Relaxed structures: HfTi2GeO8

In HfTi2GeO8, one Ti atom in 6 (5-fold site) was replaced by Zr, In or Bi. All runs used one cell of 36 atoms, in which the atoms and the lattice relaxed.

HfTi2GeO8 (Cm), relaxed in HSE06:
{"group": "Cm", "cell": {"a": 12.274, "b": 3.769, "c": 6.584, "beta": 106.44}, "sites": [["Ge", "2a", 0.4013, 0.5, 0.3025], ["Hf", "2a", 0.3066, 0.5, 0.7276], ["O", "2a", 0.0594, 0, 0.3672], ["O", "2a", 0.1316, 0.5, 0.7072], ["O", "2a", 0.1332, 0, 0.9971], ["O", "2a", 0.2413, 0.5, 0.3344], ["O", "2a", 0.2549, 0, 0.6467], ["O", "2a", 0.3637, 0, 0.3083], ["O", "2a", 0.3719, 0.5, 0.023], ["O", "2a", 0.4432, 0.5, 0.6119], ["Ti", "2a", 0.0999, 0, 0.7022], ["Ti", "2a", 0.193, 0, 0.272]]}

HfTi2GeO8 (Cm), relaxed in PBEsol:
{"group": "Cm", "cell": {"a": 12.303, "b": 3.774, "c": 6.588, "beta": 106.43}, "sites": [["Ge", "2a", 0.4013, 0.5, 0.3024], ["Hf", "2a", 0.3061, 0.5, 0.7254], ["O", "2a", 0.0597, 0, 0.3662], ["O", "2a", 0.1318, 0.5, 0.7063], ["O", "2a", 0.1331, 0, 0.9975], ["O", "2a", 0.2415, 0.5, 0.3362], ["O", "2a", 0.2548, 0, 0.644], ["O", "2a", 0.3635, 0, 0.3085], ["O", "2a", 0.3711, 0.5, 0.0208], ["O", "2a", 0.4434, 0.5, 0.6132], ["Ti", "2a", 0.1006, 0, 0.7044], ["Ti", "2a", 0.1932, 0, 0.2752]]}

HfTi2GeO8 (Cm), relaxed in r2SCAN:
{"group": "Cm", "cell": {"a": 12.29, "b": 3.775, "c": 6.603, "beta": 106.44}, "sites": [["Ge", "2a", 0.4012, 0.5, 0.3026], ["Hf", "2a", 0.3067, 0.5, 0.728], ["O", "2a", 0.0591, 0, 0.366], ["O", "2a", 0.1316, 0.5, 0.7059], ["O", "2a", 0.1329, 0, 0.9969], ["O", "2a", 0.2416, 0.5, 0.3346], ["O", "2a", 0.2556, 0, 0.6457], ["O", "2a", 0.3645, 0, 0.3084], ["O", "2a", 0.3712, 0.5, 0.0228], ["O", "2a", 0.4427, 0.5, 0.612], ["Ti", "2a", 0.0999, 0, 0.7033], ["Ti", "2a", 0.1931, 0, 0.2737]]}

HfTi2GeO8 (Cm), relaxed in r2SCAN+rVV10:
{"group": "Cm", "cell": {"a": 12.268, "b": 3.765, "c": 6.588, "beta": 106.39}, "sites": [["Ge", "2a", 0.4014, 0.5, 0.3028], ["Hf", "2a", 0.3065, 0.5, 0.7278], ["O", "2a", 0.0591, 0, 0.366], ["O", "2a", 0.1312, 0.5, 0.7055], ["O", "2a", 0.1329, 0, 0.997], ["O", "2a", 0.2416, 0.5, 0.3351], ["O", "2a", 0.2554, 0, 0.6446], ["O", "2a", 0.3649, 0, 0.3088], ["O", "2a", 0.3714, 0.5, 0.0228], ["O", "2a", 0.4425, 0.5, 0.612], ["Ti", "2a", 0.0998, 0, 0.7034], ["Ti", "2a", 0.1932, 0, 0.2743]]}

Zr substituting for Ti (5-fold site) in HfTi2GeO8 (Cm), 1 in 6, relaxed in HSE06:
36
Lattice="-1.9155 -3.7853 6.3576 4.2603 1.892 6.3765 -6.1766 5.6781 -0.0194" pbc="T T T"
Ge -1.765 -0.023 1.95
O -2.199 1.889 1.951
O -3.808 3.848 2.11
O 0.047 -0.037 2.345
O -1.878 3.8 3.832
O -1.86 -0.012 3.898
O -4.25 1.899 4.077
O -4.254 5.674 4.129
O 0.28 1.873 4.447
Ti -0.104 3.789 4.418
Ti -0.09 -0.003 4.47
O -5.874 3.777 4.488
Hf -3.777 0 4.62
Hf -3.764 3.788 4.635
Hf 2.38 1.888 4.68
O -0.392 3.774 6.179
O -0.226 0.007 6.34
O -6.434 1.896 6.337
O -3.578 0.024 6.5
O -3.56 3.788 6.506
O 2.587 1.866 6.555
Ti -0.038 -0.018 8.084
Ti -6.22 1.909 8.075
Zr -0.073 3.784 8.083
Ge -3.687 0.024 8.274
O -4.191 1.924 8.312
Ge -3.759 3.787 8.284
O 1.988 -0.027 8.355
O 0.417 -1.89 8.503
O 0.46 1.828 8.53
O -1.862 0.029 8.647
O -1.992 3.796 8.744
O -3.82 3.782 10.323
O -0.002 -0.004 10.521
O -1.616 1.917 10.824
Ti -2.058 3.785 10.839

Zr substituting for Ti (5-fold site) in HfTi2GeO8 (Cm), 1 in 6, relaxed in PBEsol:
36
Lattice="-1.9183 -3.7883 6.3551 4.2744 1.8937 6.3765 -6.1935 5.6828 -0.0218" pbc="T T T"
Ge -1.768 -0.021 1.946
O -2.209 1.891 1.949
O -3.819 3.848 2.119
O 0.053 -0.036 2.338
O -1.882 3.802 3.842
O -1.862 -0.009 3.906
O -4.259 1.9 4.069
O -4.261 5.679 4.106
O 0.286 1.879 4.441
Ti -0.096 3.791 4.419
Ti -0.084 -0.004 4.485
Ti -6.325 1.894 4.472
O -5.885 3.782 4.481
Hf -3.786 -0.001 4.603
Hf -3.774 3.792 4.621
Hf 2.387 1.889 4.66
O -0.409 3.776 6.182
O -0.225 0.009 6.343
O -6.453 1.897 6.335
O -3.587 0.02 6.483
O 2.593 1.87 6.536
O -3.572 3.793 6.493
Ti -0.038 -0.017 8.106
Ti -6.24 1.911 8.091
Zr -0.072 3.787 8.088
Ge -3.698 0.024 8.269
O -4.205 1.922 8.309
Ge -3.762 3.79 8.284
O 1.993 -0.023 8.355
O 0.42 -1.892 8.517
O 0.463 1.832 8.54
O -1.862 0.029 8.641
O -1.985 3.798 8.737
O -3.824 3.783 10.32
O 0.009 -0.004 10.493
O -1.611 1.913 10.818

Zr substituting for Ti (5-fold site) in HfTi2GeO8 (Cm), 1 in 6, relaxed in r2SCAN:
36
Lattice="-1.92 -3.7896 6.3723 4.2666 1.8942 6.3902 -6.1873 5.6846 -0.0183" pbc="T T T"
Ge -1.77 -0.022 1.954
O -2.195 1.891 1.955
O -3.81 3.852 2.115
O 0.044 -0.038 2.342
O -1.888 3.805 3.843
O -1.868 -0.011 3.909
O -4.248 1.901 4.09
O -4.253 5.681 4.128
O 0.281 1.878 4.449
Ti -0.106 3.792 4.426
Ti -0.093 -0.004 4.488
O -5.883 3.782 4.493
Hf -3.783 0 4.633
Hf -3.77 3.793 4.649
Hf 2.383 1.89 4.688
O -0.41 3.776 6.194
O -0.229 0.009 6.355
O -6.451 1.899 6.353
O -3.59 0.022 6.514
O -3.575 3.795 6.522
O 2.582 1.868 6.566
Ti -0.04 -0.017 8.115
Ti -6.236 1.912 8.107
Zr -0.077 3.788 8.102
Ge -3.699 0.025 8.293
O -4.19 1.925 8.332
Ge -3.765 3.791 8.305
O 2 -0.026 8.375
O 0.42 -1.892 8.528
O 0.464 1.83 8.553
O -1.871 0.03 8.662
O -1.997 3.8 8.759
O -3.834 3.785 10.346
O 0.007 -0.004 10.533
O -1.618 1.915 10.845
Ti -2.064 3.789 10.872

Zr substituting for Ti (5-fold site) in HfTi2GeO8 (Cm), 1 in 6, relaxed in r2SCAN+rVV10:
36
Lattice="-1.9135 -3.7803 6.3586 4.2613 1.8896 6.3793 -6.1758 5.6709 -0.021" pbc="T T T"
Ge -1.764 -0.022 1.951
O -2.185 1.886 1.953
O -3.802 3.842 2.112
O 0.046 -0.039 2.337
O -1.885 3.795 3.835
O -1.864 -0.01 3.902
O -4.239 1.897 4.077
O -4.242 5.667 4.111
O 0.28 1.875 4.435
Ti -0.105 3.784 4.415
Ti -0.092 -0.004 4.48
Ti -6.316 1.891 4.471
O -5.873 3.773 4.481
Hf -3.774 0 4.619
Hf -3.76 3.784 4.639
Hf 2.38 1.885 4.678
O -0.418 3.764 6.18
O -0.224 0.012 6.342
O -6.437 1.894 6.337
O -3.58 0.02 6.498
O -3.566 3.788 6.51
O 2.581 1.864 6.553
Ti -0.036 -0.017 8.104
Ti -6.22 1.907 8.092
Zr -0.073 3.778 8.084
Ge -3.688 0.025 8.276
O -4.175 1.919 8.316
Ge -3.753 3.782 8.292
O 2.004 -0.024 8.364
O 0.423 -1.887 8.514
O 0.466 1.827 8.54
O -1.864 0.031 8.643
O -1.987 3.791 8.742
O -3.824 3.776 10.32
O 0.013 -0.005 10.503
O -1.613 1.909 10.821

In substituting for Ti (5-fold site) in HfTi2GeO8 (Cm), 1 in 6, spin-polarized, relaxed in HSE06:
36
Lattice="-1.9114 -3.8357 6.3299 4.2711 1.9128 6.3523 -6.185 5.7514 -0.0273" pbc="T T T"
O -2.022 1.849 1.957
O -3.738 3.935 2.084
O 0.037 -0.145 2.325
O -1.881 3.823 3.767
O -1.862 -0.025 3.887
O -4.214 1.914 4.079
O -4.25 5.75 4.124
O 0.276 1.865 4.365
Ti -0.109 3.817 4.422
Ti -0.074 -0.014 4.457
O -5.868 3.822 4.47
Hf -3.812 -0.014 4.591
Hf -3.78 3.833 4.587
Hf 2.359 1.915 4.66
O -0.372 3.789 6.098
O -0.211 0.017 6.312
O -6.444 1.929 6.313
O -3.612 -0.05 6.495
O -3.538 3.849 6.458
O 2.538 1.965 6.561
Ti -6.26 1.936 8.031
Ti -0.071 -0.017 8.064
In -0.064 3.827 8.078
Ge -3.691 0.261 8.233
Ge -3.747 3.853 8.23
O 2 -0.078 8.314
Ge 2.488 1.708 8.316
O -4.182 2.023 8.259
O 0.397 -1.909 8.465
O 0.515 1.806 8.52
O -1.866 0.141 8.563
O -2.018 3.862 8.752
O -3.839 3.83 10.299
O -0.004 -0.017 10.477
O -1.613 1.956 10.772
Ti -2.054 3.82 10.754

In substituting for Ti (5-fold site) in HfTi2GeO8 (Cm), 1 in 6, spin-polarized, relaxed in PBEsol:
36
Lattice="-1.9057 -3.8275 6.3483 4.2836 1.9028 6.3747 -6.1952 5.7368 -0.0374" pbc="T T T"
O -2.064 1.88 1.918
O -3.767 3.922 2.108
O 0.05 -0.112 2.332
O -1.889 3.776 3.787
O -1.859 0 3.91
O -4.235 1.91 4.092
O -4.239 5.736 4.126
O 0.295 1.865 4.374
Ti -0.103 3.802 4.425
Ti -0.062 -0.013 4.485
O -5.877 3.821 4.477
Hf -3.816 -0.011 4.579
Hf -3.786 3.821 4.594
Hf 2.373 1.912 4.658
O -0.402 3.77 6.107
O -0.198 0.024 6.336
O -6.441 1.919 6.319
O -3.618 -0.06 6.484
O -3.542 3.83 6.465
O 2.537 1.994 6.576
Ti -0.052 -0.023 8.104
Ti -6.249 1.924 8.059
In -0.048 3.81 8.084
O 2.022 -0.058 8.33
Ge -3.698 0.161 8.252
O -4.174 1.976 8.278
Ge -3.731 3.827 8.252
Ge 2.5 1.761 8.358
O 0.432 -1.912 8.511
O -1.854 0.096 8.584
O 0.516 1.802 8.57
O -1.999 3.847 8.779
O -3.83 3.815 10.324
O 0.022 -0.022 10.489
O -1.607 1.929 10.793
Ti -2.036 3.802 10.795

In substituting for Ti (5-fold site) in HfTi2GeO8 (Cm), 1 in 6, spin-polarized, relaxed in r2SCAN:
36
Lattice="-1.9114 -3.8368 6.3471 4.2772 1.9093 6.3689 -6.1933 5.7513 -0.0309" pbc="T T T"
O -2.025 1.861 1.966
O -3.747 3.932 2.088
O 0.036 -0.139 2.324
O -1.89 3.816 3.777
O -1.869 -0.025 3.899
O -4.212 1.912 4.085
O -4.242 5.75 4.129
O 0.28 1.869 4.367
Ti -0.112 3.816 4.432
Ti -0.075 -0.015 4.475
O -5.874 3.823 4.473
Hf -3.815 -0.014 4.602
Hf -3.783 3.832 4.601
Hf 2.363 1.916 4.675
O -0.389 3.781 6.118
O -0.209 0.02 6.327
O -6.45 1.928 6.32
O -3.621 -0.063 6.507
O -3.548 3.844 6.472
O 2.531 1.988 6.582
Ti -0.067 -0.021 8.096
Ti -6.264 1.932 8.056
In -0.057 3.821 8.1
Ge -3.747 3.846 8.25
O 2.018 -0.074 8.331
Ge -3.698 0.234 8.254
Ge 2.49 1.717 8.343
O -4.173 2.009 8.278
O 0.412 -1.913 8.491
O 0.517 1.805 8.547
O -1.87 0.128 8.58
O -2.018 3.857 8.768
O -3.849 3.828 10.322
O 0.01 -0.02 10.492
O -1.613 1.943 10.795
Ti -2.056 3.816 10.782

In substituting for Ti (5-fold site) in HfTi2GeO8 (Cm), 1 in 6, spin-polarized, relaxed in r2SCAN+rVV10:
36
Lattice="-1.9037 -3.8279 6.3323 4.2722 1.9054 6.3581 -6.1817 5.7398 -0.0338" pbc="T T T"
O -2.014 1.848 1.961
O -3.738 3.923 2.085
O 0.039 -0.143 2.318
O -1.887 3.801 3.77
O -1.864 -0.019 3.893
O -4.203 1.908 4.074
O -4.23 5.738 4.108
O 0.279 1.866 4.348
Ti -0.11 3.805 4.42
Ti -0.073 -0.016 4.465
O -5.865 3.816 4.46
Hf -3.807 -0.014 4.589
Hf -3.774 3.824 4.589
Hf 2.359 1.911 4.661
O -0.391 3.767 6.106
O -0.202 0.025 6.314
O -6.434 1.925 6.303
O -3.611 -0.067 6.492
O -3.537 3.842 6.458
O 2.527 1.983 6.567
Ti -6.246 1.93 8.041
Ti -0.06 -0.019 8.083
In -0.046 3.814 8.081
Ge -3.684 0.237 8.235
Ge -3.73 3.842 8.235
O 2.019 -0.072 8.32
Ge 2.49 1.72 8.33
O -4.159 2.01 8.261
O 0.411 -1.908 8.477
O 0.518 1.804 8.535
O -1.862 0.133 8.561
O -2.003 3.852 8.748
O -3.837 3.822 10.293
O 0.017 -0.02 10.463
O -1.609 1.937 10.77
Ti -2.045 3.808 10.761

Bi substituting for Ti (5-fold site) in HfTi2GeO8 (Cm), 1 in 6, spin-polarized, relaxed in HSE06:
36
Lattice="-1.9155 -3.8202 6.4102 4.2508 1.9094 6.4266 -6.1667 5.73 -0.0172" pbc="T T T"
Ge -1.767 -0.075 1.981
O -2.129 1.86 1.958
O -3.762 3.96 2.108
O 0.045 -0.062 2.364
O -1.886 3.851 3.793
O -1.845 -0.04 3.943
O -4.224 1.919 4.203
O -4.23 5.723 4.173
O 0.29 1.873 4.445
Ti -0.1 3.8 4.405
Ti -0.074 -0.018 4.508
Ti -6.291 1.898 4.521
O -5.841 3.819 4.544
Hf -3.772 -0.008 4.673
Hf 2.379 1.891 4.743
Hf -3.741 3.827 4.697
O -0.611 3.78 6.079
O -0.214 0.025 6.384
O -6.448 1.931 6.401
O -3.594 0.017 6.568
O 2.539 1.836 6.626
O -3.549 3.859 6.575
Ti -0.045 -0.039 8.127
Ti -6.236 1.959 8.135
Bi -0.046 3.813 8.061
Ge -3.688 0.146 8.332
O 1.984 -0.048 8.441
O -4.174 1.992 8.36
Ge -3.765 3.842 8.35
O 0.403 -1.899 8.565
O -1.857 0.063 8.695
O 0.475 1.761 8.658
O -2.019 3.856 8.889
O -3.814 3.808 10.428
O -0.005 -0.02 10.68
O -1.606 1.937 10.915

Bi substituting for Ti (5-fold site) in HfTi2GeO8 (Cm), 1 in 6, spin-polarized, relaxed in PBEsol:
36
Lattice="-1.9113 -3.8138 6.4006 4.2778 1.9093 6.4297 -6.1957 5.7304 -0.0239" pbc="T T T"
Ge -1.761 -0.065 1.977
O -2.119 1.89 1.954
O -3.783 3.958 2.134
O 0.056 -0.059 2.36
O -1.889 3.855 3.804
O -1.844 -0.025 3.945
O -4.245 5.727 4.148
O -4.24 1.923 4.165
O 0.304 1.878 4.44
Ti -0.092 3.815 4.403
Ti -0.064 -0.006 4.52
Ti -6.309 1.91 4.521
O -5.861 3.821 4.535
Hf -3.78 -0.001 4.646
Hf 2.392 1.896 4.726
Hf -3.757 3.831 4.671
O -0.653 3.758 6.07
O -0.197 0.029 6.389
O -6.464 1.931 6.392
O -3.598 0.029 6.537
O 2.554 1.855 6.612
O -3.563 3.86 6.55
Ti -0.029 -0.038 8.149
Ti -6.246 1.965 8.143
Bi -0.045 3.814 8.055
Ge -3.69 0.105 8.318
O -4.192 1.982 8.347
Ge -3.769 3.835 8.34
O 2.004 -0.041 8.437
O 0.422 -1.896 8.583
O -1.846 0.062 8.683
O 0.503 1.771 8.667
O -2.022 3.852 8.889
O -3.815 3.814 10.426
O 0.02 -0.011 10.635
O -1.59 1.934 10.913

Bi substituting for Ti (5-fold site) in HfTi2GeO8 (Cm), 1 in 6, spin-polarized, relaxed in r2SCAN:
36
Lattice="-1.9122 -3.8178 6.4185 4.2673 1.908 6.4419 -6.1856 5.7325 -0.0224" pbc="T T T"
Ge -1.763 -0.071 1.984
O -2.113 1.878 1.968
O -3.774 3.957 2.119
O 0.048 -0.061 2.362
O -1.893 3.858 3.8
O -1.848 -0.034 3.951
O -4.225 1.922 4.195
O -4.233 5.727 4.167
O 0.297 1.878 4.45
Ti -0.102 3.81 4.411
Ti -0.072 -0.012 4.525
Ti -6.304 1.908 4.53
O -5.854 3.821 4.542
Hf -3.774 -0.003 4.674
Hf -3.747 3.831 4.698
Hf 2.389 1.894 4.75
O -0.664 3.766 6.083
O -0.202 0.028 6.4
O -6.458 1.932 6.406
O -3.601 0.019 6.569
O 2.54 1.849 6.638
O -3.569 3.864 6.579
Bi -0.048 3.811 8.062
Ti -0.032 -0.039 8.159
Ti -6.241 1.961 8.156
Ge -3.689 0.119 8.341
O -4.171 1.986 8.367
Ge -3.765 3.838 8.36
O 2.012 -0.044 8.459
O 0.422 -1.899 8.592
O -1.855 0.06 8.703
O 0.495 1.768 8.681
O -2.02 3.851 8.899
O -3.82 3.813 10.446
O 0.015 -0.016 10.678
O -1.597 1.932 10.936

Bi substituting for Ti (5-fold site) in HfTi2GeO8 (Cm), 1 in 6, spin-polarized, relaxed in r2SCAN+rVV10:
36
Lattice="-1.9025 -3.8061 6.3968 4.2648 1.9035 6.4266 -6.1746 5.7176 -0.0269" pbc="T T T"
Ge -1.755 -0.067 1.977
O -2.098 1.871 1.966
O -3.767 3.944 2.114
O 0.051 -0.061 2.354
O -1.889 3.85 3.785
O -1.841 -0.034 3.942
O -4.221 5.712 4.141
O -4.214 1.918 4.175
O 0.298 1.875 4.435
Ti -0.102 3.799 4.397
Ti -0.069 -0.013 4.514
Ti -6.285 1.904 4.511
O -5.842 3.811 4.523
Hf -3.763 -0.002 4.651
Hf 2.388 1.889 4.731
Hf -3.735 3.821 4.682
O -0.696 3.747 6.062
O -0.191 0.031 6.384
O -6.442 1.929 6.381
O -3.589 0.016 6.545
O 2.54 1.845 6.618
O -3.565 3.862 6.561
Bi -0.036 3.802 8.023
Ti -0.021 -0.036 8.143
Ti -6.219 1.958 8.132
Ge -3.672 0.124 8.312
O -4.15 1.982 8.338
Ge -3.743 3.832 8.342
O 2.021 -0.038 8.442
O 0.43 -1.891 8.578
O -1.843 0.065 8.675
O 0.499 1.769 8.662
O -1.995 3.84 8.867
O -3.802 3.804 10.4
O 0.023 -0.015 10.635
O -1.59 1.924 10.908
